Relaxed structures: Mg2ScPd

In Mg2ScPd, one Sc atom in 6 was replaced by Ti or Ta. All runs used one cell of 24 atoms, in which the atoms and the lattice relaxed.

Mg2ScPd (Cmcm), relaxed in MS-PBEl (VASP):
{"group": "Cmcm", "cell": {"a": 3.993, "b": 9.866, "c": 8.354}, "sites": [["Mg", "8f", 0, 0.3543, 0.0552], ["Pd", "4c", 0, 0.2413, 0.75], ["Sc", "4c", 0, 0.0599, 0.25]]}

Ti substituting for Sc in Mg2ScPd (Cmcm), 1 in 6, relaxed in r2SCAN (our DFT code):
{"group": "Amm2", "cell": {"a": 8.638, "b": 10.802, "c": 10.234}, "sites": [["Mg", "4c", 0.1967, 0, 0.6835], ["Mg", "4c", 0.298, 0, 0.9641], ["Mg", "8f", 0.2032, 0.1542, 0.1966], ["Mg", "8f", 0.3064, 0.1772, 0.4767], ["Pd", "2a", 0, 0, 0.0816], ["Pd", "2b", 0.5, 0, 0.567], ["Pd", "4d", 0, 0.1788, 0.5925], ["Pd", "4e", 0.5, 0.1483, 0.0894], ["Sc", "2a", 0, 0, 0.4079], ["Sc", "4d", 0, 0.1676, 0.888], ["Sc", "4e", 0.5, 0.1677, 0.7635], ["Ti", "2b", 0.5, 0, 0.2878]]}

Ti substituting for Sc in Mg2ScPd (Cmcm), 1 in 6, relaxed in PBEsol (our DFT code):
{"group": "Amm2", "cell": {"a": 8.637, "b": 10.642, "c": 10.201}, "sites": [["Mg", "4c", 0.1966, 0, 0.6826], ["Mg", "4c", 0.2958, 0, 0.9617], ["Mg", "8f", 0.2049, 0.1531, 0.1984], ["Mg", "8f", 0.306, 0.1788, 0.4768], ["Pd", "2a", 0, 0, 0.0813], ["Pd", "2b", 0.5, 0, 0.5673], ["Pd", "4d", 0, 0.1818, 0.5923], ["Pd", "4e", 0.5, 0.1456, 0.0895], ["Sc", "2a", 0, 0, 0.4093], ["Sc", "4d", 0, 0.1675, 0.8864], ["Sc", "4e", 0.5, 0.1682, 0.7628], ["Ti", "2b", 0.5, 0, 0.2908]]}

Ti substituting for Sc in Mg2ScPd (Cmcm), 1 in 6, relaxed in MS-PBEl (VASP):
{"group": "Amm2", "cell": {"a": 8.656, "b": 10.972, "c": 10.253}, "sites": [["Mg", "4c", 0.197, 0, 0.6829], ["Mg", "4c", 0.298, 0, 0.9651], ["Mg", "8f", 0.2031, 0.1546, 0.1959], ["Mg", "8f", 0.3066, 0.1771, 0.4772], ["Pd", "2a", 0, 0, 0.0839], ["Pd", "2b", 0.5, 0, 0.5642], ["Pd", "4d", 0, 0.1781, 0.594], ["Pd", "4e", 0.5, 0.1482, 0.0885], ["Sc", "2a", 0, 0, 0.4082], ["Sc", "4d", 0, 0.1669, 0.8887], ["Sc", "4e", 0.5, 0.1671, 0.763], ["Ti", "2b", 0.5, 0, 0.2868]]}

Ti substituting for Sc in Mg2ScPd (Cmcm), 1 in 6, relaxed in HSE06 (our DFT code):
{"group": "Amm2", "cell": {"a": 8.697, "b": 10.708, "c": 10.309}, "sites": [["Mg", "4c", 0.1968, 0, 0.684], ["Mg", "4c", 0.2971, 0, 0.9631], ["Mg", "8f", 0.2048, 0.1538, 0.1974], ["Mg", "8f", 0.3057, 0.1763, 0.4761], ["Pd", "2a", 0, 0, 0.083], ["Pd", "2b", 0.5, 0, 0.5669], ["Pd", "4d", 0, 0.1801, 0.5937], ["Pd", "4e", 0.5, 0.148, 0.0879], ["Sc", "2a", 0, 0, 0.4091], ["Sc", "4d", 0, 0.1677, 0.8887], ["Sc", "4e", 0.5, 0.1681, 0.763], ["Ti", "2b", 0.5, 0, 0.2863]]}

Ta substituting for Sc in Mg2ScPd (Cmcm), 1 in 6, relaxed in r2SCAN (our DFT code):
{"group": "Amm2", "cell": {"a": 8.618, "b": 10.714, "c": 10.303}, "sites": [["Mg", "4c", 0.1964, 0, 0.6819], ["Mg", "4c", 0.2971, 0, 0.9598], ["Mg", "8f", 0.2044, 0.1503, 0.1985], ["Mg", "8f", 0.3065, 0.1796, 0.4772], ["Pd", "2a", 0, 0, 0.0786], ["Pd", "2b", 0.5, 0, 0.5668], ["Pd", "4d", 0, 0.1825, 0.5922], ["Pd", "4e", 0.5, 0.1436, 0.0899], ["Sc", "2a", 0, 0, 0.4109], ["Sc", "4d", 0, 0.1675, 0.8854], ["Sc", "4e", 0.5, 0.1716, 0.7629], ["Ta", "2b", 0.5, 0, 0.2966]]}

Ta substituting for Sc in Mg2ScPd (Cmcm), 1 in 6, relaxed in PBEsol (our DFT code):
{"group": "Amm2", "cell": {"a": 8.642, "b": 10.532, "c": 10.261}, "sites": [["Mg", "4c", 0.1964, 0, 0.6817], ["Mg", "4c", 0.2946, 0, 0.9582], ["Mg", "8f", 0.2062, 0.1502, 0.1998], ["Mg", "8f", 0.3055, 0.18, 0.477], ["Pd", "2a", 0, 0, 0.0793], ["Pd", "2b", 0.5, 0, 0.568], ["Pd", "4d", 0, 0.1849, 0.5921], ["Pd", "4e", 0.5, 0.1425, 0.0886], ["Sc", "2a", 0, 0, 0.4117], ["Sc", "4d", 0, 0.1673, 0.8843], ["Sc", "4e", 0.5, 0.1725, 0.7631], ["Ta", "2b", 0.5, 0, 0.298]]}

Ta substituting for Sc in Mg2ScPd (Cmcm), 1 in 6, relaxed in MS-PBEl (VASP):
{"group": "Amm2", "cell": {"a": 8.674, "b": 10.808, "c": 10.341}, "sites": [["Mg", "4c", 0.1964, 0, 0.6811], ["Mg", "4c", 0.2959, 0, 0.9606], ["Mg", "8f", 0.205, 0.1502, 0.1983], ["Mg", "8f", 0.3068, 0.18, 0.4779], ["Pd", "2a", 0, 0, 0.0803], ["Pd", "2b", 0.5, 0, 0.5631], ["Pd", "4d", 0, 0.1831, 0.5934], ["Pd", "4e", 0.5, 0.142, 0.0908], ["Sc", "2a", 0, 0, 0.4113], ["Sc", "4d", 0, 0.1674, 0.8847], ["Sc", "4e", 0.5, 0.1701, 0.762], ["Ta", "2b", 0.5, 0, 0.2953]]}

Ta substituting for Sc in Mg2ScPd (Cmcm), 1 in 6, relaxed in HSE06 (our DFT code):
{"group": "Amm2", "cell": {"a": 8.714, "b": 10.627, "c": 10.329}, "sites": [["Mg", "4c", 0.1969, 0, 0.6832], ["Mg", "4c", 0.2957, 0, 0.9605], ["Mg", "8f", 0.2061, 0.1514, 0.1983], ["Mg", "8f", 0.3053, 0.1772, 0.476], ["Pd", "2a", 0, 0, 0.0825], ["Pd", "2b", 0.5, 0, 0.567], ["Pd", "4d", 0, 0.1823, 0.5935], ["Pd", "4e", 0.5, 0.1452, 0.0869], ["Sc", "2a", 0, 0, 0.4109], ["Sc", "4d", 0, 0.167, 0.8873], ["Sc", "4e", 0.5, 0.1719, 0.7635], ["Ta", "2b", 0.5, 0, 0.293]]}
